Relaxed structures: GeSi2N4

One point defect at a time was put into GeSi2N4: Ge interstitial; H interstitial. The perfect cell has 28 atoms. Its lattice was held, and the atoms relaxed.

A neutral Ge interstitial in GeSi2N4 (P21/m), 28-atom cell, relaxed in PBE (VASP) (doubtful: the result may have an error that comes from the set-up or the analysis):
29
Lattice="0 -5.9662 0 7.8192 0 -0.0324 3.8816 2.9831 6.7521" pbc="T T T"
N 5.224 -5.22 0.297
N 5.177 -2.237 0.365
Si 5.129 -3.767 1.229
Si 5.129 -0.707 1.229
N 0.919 -2.237 1.449
Ge 2.092 -3.711 1.489
Ge 2.092 -0.764 1.489
N 1.245 0.746 2.129
N 6.59 -3.774 2.214
N 6.59 -0.701 2.214
N 3.777 -3.742 2.307
N 3.777 -0.733 2.307
Si 7.353 -2.237 2.538
Si 7.447 0.746 2.777
Si 4.17 -3.752 4.001
Ge 9.585 -2.237 4.018
Si 4.17 -0.723 4.001
N 7.725 -2.237 4.245
N 4.986 -2.237 4.432
N 5.033 0.746 4.426
N 7.79 0.746 4.481
N 10.543 -3.727 5.009
N 10.543 -0.748 5.009
Ge 9.469 0.746 5.323
Si 6.471 -2.237 5.44
Si 6.4 0.746 5.526
N 6.394 -0.777 6.409
N 6.394 2.268 6.409
Ge 11.052 -2.237 6.481

A neutral H interstitial in GeSi2N4 (P21/m), 28-atom cell, spin-polarized, relaxed in PBE (VASP):
29
Lattice="0 -5.9662 0 7.8192 0 -0.0324 3.8816 2.9831 6.7521" pbc="T T T"
N 5.226 -5.225 0.213
N 5.226 -2.232 0.213
Si 5.235 -3.729 1.132
Si 5.237 -0.746 1.131
Ge 2.175 -3.729 1.496
Ge 2.165 -0.746 1.508
N 1.239 -2.237 2.001
N 1.239 0.745 2.001
N 6.694 -3.729 2.098
N 3.875 -3.729 2.209
N 3.866 -0.746 2.243
N 6.662 -0.746 2.163
Si 7.455 -2.245 2.663
Si 7.455 0.754 2.663
Si 4.114 -3.729 3.928
Si 4.296 -0.746 3.906
N 5.003 -2.276 4.36
N 7.68 -2.287 4.377
N 5.003 0.785 4.36
N 7.68 0.795 4.377
N 10.371 -3.729 4.664
Ge 9.417 -2.186 5.102
N 3.009 -0.746 5.143
Ge 9.417 0.694 5.102
Si 6.35 -2.258 5.466
Si 6.35 0.766 5.466
H 3.566 -0.746 6.025
N 6.267 -0.746 6.384
N 6.29 2.237 6.421
